Relaxed structures: Cu4In3AlSe8

In Cu4In3AlSe8, one In atom in 6 (site 1 of 3) was replaced by Zn, Hg or Pb. All runs used one cell of 32 atoms, in which the atoms and the lattice relaxed.

Cu4In3AlSe8 (P1), relaxed in r2SCAN:
32
Lattice="2.8738 6.4371 0.0174 -2.8737 1.2801 10.2902 8.6217 -6.4368 -0.017" pbc="T T T"
Se 7.013 -1.923 0.632
Se 4.139 4.514 0.649
Cu 5.761 -3.887 1.245
Cu 2.887 2.55 1.262
Se 4.345 0.717 1.808
Se 10.092 0.717 1.809
In 2.882 -1.301 2.591
In 8.63 -1.301 2.592
Se 4.514 -3.247 3.214
Se 1.64 3.19 3.231
In 0.012 1.281 3.932
In 5.76 1.281 3.932
Se 1.438 -0.758 4.702
Se 7.186 -0.757 4.703
Cu 5.733 -2.633 5.216
Cu 2.859 3.804 5.233
Se 7.102 -4.509 5.941
Se 4.228 1.928 5.958
Cu 2.853 -0.003 6.505
Cu 8.601 -0.003 6.506
Se 4.18 -1.993 6.974
Se 1.306 4.444 6.992
Al -0.017 2.562 7.742
Al 5.731 2.562 7.742
Se 1.474 0.757 8.349
Se 7.222 0.757 8.349
In 5.728 -1.308 8.967
In 2.854 5.129 8.985
Se -1.354 3.122 9.676
Se 4.394 3.122 9.676
Cu 5.759 -5.124 10.235
Cu 2.885 1.313 10.252

Cu4In3AlSe8 (P1), relaxed in PBEsol:
32
Lattice="2.8562 6.4 0.0177 -2.8564 1.2736 10.2263 8.5695 -6.4 -0.0175" pbc="T T T"
Se 6.944 -1.912 0.629
Se 4.087 4.488 0.647
Cu 5.725 -3.864 1.238
Cu 2.868 2.536 1.256
Se 4.318 0.724 1.772
Se 10.031 0.724 1.773
In 2.865 -1.294 2.577
In 8.578 -1.294 2.577
Se 4.513 -3.228 3.195
Se 1.657 3.172 3.212
In 0.013 1.273 3.905
In 5.726 1.273 3.905
Se 1.427 -0.765 4.696
Se 7.14 -0.765 4.696
Cu 5.698 -2.616 5.183
Cu 2.842 3.784 5.201
Se 7.03 -4.485 5.898
Se 4.173 1.915 5.916
Cu 2.837 -0.003 6.463
Cu 8.55 -0.003 6.463
Se 4.157 -1.964 6.906
Se 1.3 4.436 6.923
Al -0.017 2.548 7.692
Al 5.696 2.548 7.692
Se 1.494 0.749 8.297
Se 7.207 0.749 8.297
In 5.693 -1.299 8.914
In 2.836 5.101 8.931
Se -1.348 3.094 9.644
Se 4.365 3.094 9.644
Cu 5.724 -5.095 10.172
Cu 2.868 1.305 10.19

Cu4In3AlSe8 (P1), relaxed in HSE06:
32
Lattice="2.8911 6.4563 0.0093 -2.889 1.2699 10.3395 8.6721 -6.4552 -0.0072" pbc="T T T"
Se 7.091 -1.935 0.643
Se 4.2 4.521 0.651
Cu 5.789 -3.904 1.257
Cu 2.899 2.552 1.266
Se 4.368 0.699 1.853
Se 10.149 0.7 1.854
In 2.898 -1.309 2.605
In 8.68 -1.309 2.606
Se 4.501 -3.259 3.236
Se 1.611 3.197 3.244
In 0.013 1.278 3.95
In 5.795 1.279 3.952
Se 1.451 -0.748 4.695
Se 7.233 -0.748 4.696
Cu 5.766 -2.642 5.241
Cu 2.875 3.814 5.25
Se 7.177 -4.525 5.971
Se 4.286 1.931 5.979
Cu 2.877 -0.006 6.536
Cu 8.659 -0.005 6.537
Se 4.212 -2.017 7.041
Se 1.321 4.439 7.049
Al -0.014 2.56 7.777
Al 5.767 2.56 7.779
Se 1.454 0.742 8.39
Se 7.236 0.743 8.391
In 5.763 -1.324 9.014
In 2.873 5.132 9.023
Se -1.366 3.133 9.694
Se 4.416 3.133 9.695
Cu 5.793 -5.157 10.296
Cu 2.903 1.298 10.305

Zn substituting for In (site 1 of 3) in Cu4In3AlSe8 (P1), 1 in 6, relaxed in r2SCAN:
32
Lattice="2.8658 6.3913 0.0087 -2.8508 1.2505 10.251 8.5681 -6.3777 -0.0015" pbc="T T T"
Cu 0.041 -0.001 0.009
Cu 5.673 0.049 0.003
Se 6.962 -1.899 0.64
Se 4.191 4.508 0.765
Cu 5.685 -3.829 1.288
Cu 2.935 2.534 1.264
Se 4.232 0.609 1.832
Se 10.03 0.741 1.813
Zn 2.871 -1.297 2.585
In 8.58 -1.284 2.602
Se 4.399 -3.129 3.179
Se 1.653 3.162 3.218
In 5.703 1.31 3.842
In 0.068 1.212 3.918
Se 1.516 -0.803 4.583
Se 7.127 -0.723 4.689
Cu 5.674 -2.616 5.142
Cu 2.891 3.799 5.199
Se 7.065 -4.464 5.904
Se 4.209 1.896 5.931
Cu 2.82 -0.035 6.432
Cu 8.562 0.003 6.477
Se 4.169 -1.989 6.951
Se 1.33 4.414 6.964
Al -0.001 2.532 7.696
Al 5.699 2.532 7.714
Se 1.482 0.723 8.301
Se 7.212 0.746 8.342
In 5.709 -1.312 8.946
In 2.816 5.101 9.012
Se -1.317 3.073 9.653
Se 4.366 3.079 9.657

Zn substituting for In (site 1 of 3) in Cu4In3AlSe8 (P1), 1 in 6, relaxed in PBEsol:
32
Lattice="2.8463 6.3528 0.0106 -2.8281 1.2447 10.1856 8.5013 -6.3355 -0.0027" pbc="T T T"
Cu 0.04 0.003 0.008
Se 6.883 -1.881 0.638
Se 4.144 4.486 0.771
Cu 5.64 -3.802 1.276
Cu 2.912 2.522 1.255
Se 4.196 0.61 1.804
Se 9.956 0.753 1.782
Zn 2.849 -1.285 2.569
In 8.517 -1.272 2.585
Se 4.383 -3.099 3.157
Se 1.668 3.142 3.198
In 5.664 1.304 3.816
In 0.068 1.207 3.892
Se 1.509 -0.811 4.565
Se 7.072 -0.726 4.68
Cu 5.633 -2.595 5.11
Cu 2.87 3.776 5.166
Se 6.981 -4.435 5.861
Se 4.151 1.883 5.889
Cu 2.8 -0.035 6.39
Cu 8.497 0.006 6.438
Se 4.142 -1.96 6.883
Se 1.326 4.403 6.897
Al -0.001 2.518 7.647
Al 5.658 2.52 7.666
Se 1.499 0.716 8.249
Se 7.187 0.742 8.295
In 5.665 -1.299 8.892
In 2.794 5.074 8.957
Se -1.306 3.046 9.62
Se 4.331 3.054 9.622
Cu 2.801 1.295 10.184

Zn substituting for In (site 1 of 3) in Cu4In3AlSe8 (P1), 1 in 6, relaxed in HSE06:
32
Lattice="2.8783 6.4133 0.0109 -2.8758 1.264 10.2819 8.6354 -6.4131 -0.0078" pbc="T T T"
Cu 5.723 0.046 0.005
Se 7.047 -1.921 0.641
Se 4.236 4.512 0.754
Cu 5.73 -3.859 1.297
Cu 2.944 2.538 1.264
Se 10.103 0.712 1.841
Se 4.27 0.611 1.855
Zn 2.889 -1.304 2.594
In 8.64 -1.298 2.606
Se 4.411 -3.152 3.189
Se 1.623 3.177 3.226
In 0.062 1.218 3.934
In 5.744 1.309 3.855
Se 1.518 -0.785 4.586
Se 7.181 -0.717 4.672
Cu 5.719 -2.627 5.151
Cu 2.9 3.82 5.211
Se 7.148 -4.483 5.914
Se 4.26 1.908 5.938
Cu 2.839 -0.025 6.457
Cu 8.626 0 6.493
Se 4.2 -2.006 6.988
Se 1.333 4.424 7.01
Al -0.006 2.545 7.724
Al 5.733 2.54 7.734
Se 1.461 0.728 8.334
Se 7.223 0.739 8.358
In 5.742 -1.323 8.967
In 2.83 5.117 9.036
Se -1.345 3.102 9.659
Se 4.392 3.106 9.662
Cu -2.837 1.251 10.281

Hg substituting for In (site 1 of 3) in Cu4In3AlSe8 (P1), 1 in 6, relaxed in r2SCAN:
32
Lattice="2.8778 6.4238 0.0121 -2.8689 1.2651 10.3018 8.6222 -6.4184 -0.0058" pbc="T T T"
Se 7.015 -1.911 0.64
Se 4.106 4.523 0.632
Cu 2.901 2.567 1.242
Cu 5.778 -3.884 1.273
Se 10.111 0.703 1.819
Se 4.367 0.771 1.785
Hg 2.908 -1.295 2.606
In 8.632 -1.307 2.614
Se 4.579 -3.259 3.242
Se 1.643 3.163 3.229
In 5.776 1.309 3.886
In 0.036 1.23 3.957
Se 7.176 -0.754 4.71
Se 1.421 -0.779 4.756
Cu 5.751 -2.651 5.228
Cu 2.854 3.788 5.234
Se 4.226 1.907 5.943
Se 7.111 -4.513 5.974
Cu 2.827 -0.005 6.522
Cu 8.604 -0.02 6.506
Se 4.187 -1.984 6.973
Se 1.307 4.416 7.001
Al 5.72 2.563 7.723
Al -0.008 2.536 7.763
Se 7.213 0.756 8.339
Se 1.488 0.744 8.396
In 5.726 -1.311 8.977
In 2.827 5.12 9.023
Se -1.366 3.096 9.694
Se 4.421 3.127 9.684
Cu 5.742 -5.135 10.235
Cu 2.908 1.337 10.293

Hg substituting for In (site 1 of 3) in Cu4In3AlSe8 (P1), 1 in 6, relaxed in PBEsol:
32
Lattice="2.8585 6.3827 0.0119 -2.8468 1.2554 10.2348 8.5553 -6.3731 -0.0054" pbc="T T T"
Se 6.936 -1.892 0.639
Se 4.063 4.501 0.644
Cu 2.876 2.553 1.234
Cu 5.733 -3.851 1.262
Se 10.035 0.715 1.786
Se 4.326 0.766 1.755
Hg 2.887 -1.282 2.59
In 8.569 -1.294 2.598
Se 4.556 -3.225 3.218
Se 1.659 3.143 3.209
In 0.04 1.222 3.928
In 5.733 1.303 3.858
Se 1.418 -0.79 4.733
Se 7.12 -0.757 4.701
Cu 5.709 -2.631 5.195
Cu 2.833 3.761 5.202
Se 7.03 -4.485 5.929
Se 4.166 1.89 5.899
Cu 2.807 -0.011 6.479
Cu 8.539 -0.018 6.464
Se 4.159 -1.957 6.904
Se 1.303 4.403 6.933
Al -0.006 2.519 7.711
Al 5.677 2.547 7.672
Se 1.506 0.733 8.342
Se 7.188 0.748 8.288
In 5.682 -1.301 8.922
In 2.806 5.089 8.969
Se 4.387 3.098 9.649
Se -1.355 3.065 9.657
Cu 5.695 -5.097 10.17
Cu 2.887 1.327 10.22

Hg substituting for In (site 1 of 3) in Cu4In3AlSe8 (P1), 1 in 6, relaxed in HSE06:
32
Lattice="2.892 6.4458 0.0154 -2.8889 1.2772 10.3304 8.679 -6.4468 -0.0107" pbc="T T T"
Se 7.092 -1.931 0.642
Se 4.165 4.526 0.639
Cu 2.915 2.567 1.249
Cu 5.81 -3.908 1.276
Se 4.392 0.757 1.819
Se 10.171 0.682 1.856
Hg 2.922 -1.299 2.612
In 8.683 -1.316 2.618
Se 4.572 -3.265 3.245
Se 1.612 3.177 3.239
In 5.815 1.313 3.898
In 0.03 1.237 3.974
Se 1.436 -0.76 4.741
Se 7.225 -0.742 4.693
Cu 5.783 -2.651 5.233
Cu 2.869 3.813 5.242
Se 7.182 -4.52 5.979
Se 4.284 1.924 5.952
Cu 2.851 0.009 6.537
Cu 8.662 -0.015 6.522
Se 4.216 -1.997 7.015
Se 1.317 4.428 7.043
Al 5.756 2.572 7.747
Al -0.011 2.552 7.784
Se 1.464 0.746 8.418
Se 7.229 0.752 8.365
In 5.761 -1.317 9
In 2.843 5.137 9.045
Se -1.381 3.125 9.699
Se 4.438 3.151 9.688
Cu 2.922 1.34 10.325
Cu 8.676 1.283 10.278

Pb substituting for In (site 1 of 3) in Cu4In3AlSe8 (P1), 1 in 6, relaxed in r2SCAN:
32
Lattice="2.8855 6.4733 0.027 -2.8857 1.3027 10.3516 8.6606 -6.4747 -0.0257" pbc="T T T"
Se 4.046 4.527 0.496
Se 7.053 -1.936 0.634
Cu 5.831 -3.945 1.241
Cu 2.898 2.578 1.257
Se 10.169 0.681 1.817
Se 4.479 0.87 1.785
Pb 2.893 -1.309 2.615
In 8.669 -1.316 2.608
Se 1.631 3.192 3.246
Se 4.703 -3.381 3.279
In -0.026 1.304 3.988
In 5.845 1.294 3.965
Se 7.229 -0.784 4.732
Se 1.325 -0.71 4.896
Cu 5.771 -2.659 5.286
Cu 2.839 3.831 5.258
Se 7.126 -4.542 6.018
Se 4.251 1.954 5.968
Cu 8.639 -0.019 6.54
Cu 2.842 0.048 6.58
Se 4.191 -1.969 7.006
Se 1.287 4.445 7.032
Al -0.027 2.574 7.823
Al 5.747 2.606 7.756
Se 7.218 0.779 8.35
Se 1.482 0.788 8.46
In 5.745 -1.295 9.01
In 2.856 5.162 9.006
Se -1.396 3.152 9.737
Se 4.444 3.177 9.712
Cu 5.746 -5.136 10.219
Cu 2.948 1.362 10.331

Pb substituting for In (site 1 of 3) in Cu4In3AlSe8 (P1), 1 in 6, relaxed in PBEsol:
32
Lattice="2.8659 6.4351 0.0281 -2.8679 1.2979 10.2765 8.5959 -6.4338 -0.0308" pbc="T T T"
Se 4.002 4.497 0.511
Se 6.976 -1.922 0.627
Cu 5.782 -3.912 1.222
Cu 2.866 2.559 1.257
Se 4.438 0.861 1.744
Se 10.089 0.696 1.777
Pb 2.87 -1.296 2.598
In 8.604 -1.301 2.587
Se 4.674 -3.349 3.246
Se 1.644 3.18 3.227
In 5.793 1.288 3.931
In -0.024 1.3 3.952
Se 7.172 -0.781 4.717
Se 1.318 -0.718 4.869
Cu 5.726 -2.627 5.24
Cu 2.821 3.805 5.225
Se 4.189 1.941 5.921
Se 7.043 -4.508 5.958
Cu 2.829 0.043 6.526
Cu 8.578 -0.01 6.489
Se 4.161 -1.941 6.929
Se 1.282 4.442 6.961
Al 5.707 2.592 7.699
Al -0.029 2.563 7.762
Se 7.198 0.773 8.293
Se 1.496 0.78 8.387
In 5.702 -1.283 8.944
In 2.837 5.134 8.948
Se -1.387 3.127 9.694
Se 4.405 3.145 9.668
Cu 5.706 -5.098 10.152
Cu 2.92 1.347 10.242

Pb substituting for In (site 1 of 3) in Cu4In3AlSe8 (P1), 1 in 6, relaxed in HSE06:
32
Lattice="2.8999 6.49 0.0198 -2.8951 1.2921 10.3938 8.7065 -6.4926 -0.012" pbc="T T T"
Se 4.11 4.534 0.509
Se 7.125 -1.948 0.647
Cu 5.852 -3.958 1.253
Cu 2.898 2.582 1.253
Se 4.496 0.857 1.839
Se 10.212 0.667 1.871
Pb 2.919 -1.314 2.619
In 8.714 -1.328 2.622
Se 4.68 -3.383 3.304
Se 1.6 3.196 3.256
In -0.023 1.299 4.002
In 5.878 1.287 3.997
Se 7.275 -0.778 4.727
Se 1.358 -0.705 4.868
Cu 5.809 -2.667 5.319
Cu 2.86 3.832 5.266
Se 7.199 -4.558 6.043
Se 4.311 1.956 5.992
Cu 2.873 0.041 6.611
Cu 8.691 -0.024 6.576
Se 4.223 -1.998 7.074
Se 1.309 4.438 7.074
Al -0.018 2.57 7.846
Al 5.781 2.6 7.799
Se 7.235 0.763 8.4
Se 1.461 0.767 8.491
In 2.872 5.158 9.032
In 5.78 -1.312 9.055
Se -1.398 3.163 9.744
Se 4.456 3.186 9.731
Cu 5.781 -5.162 10.286
Cu 2.959 1.344 10.38
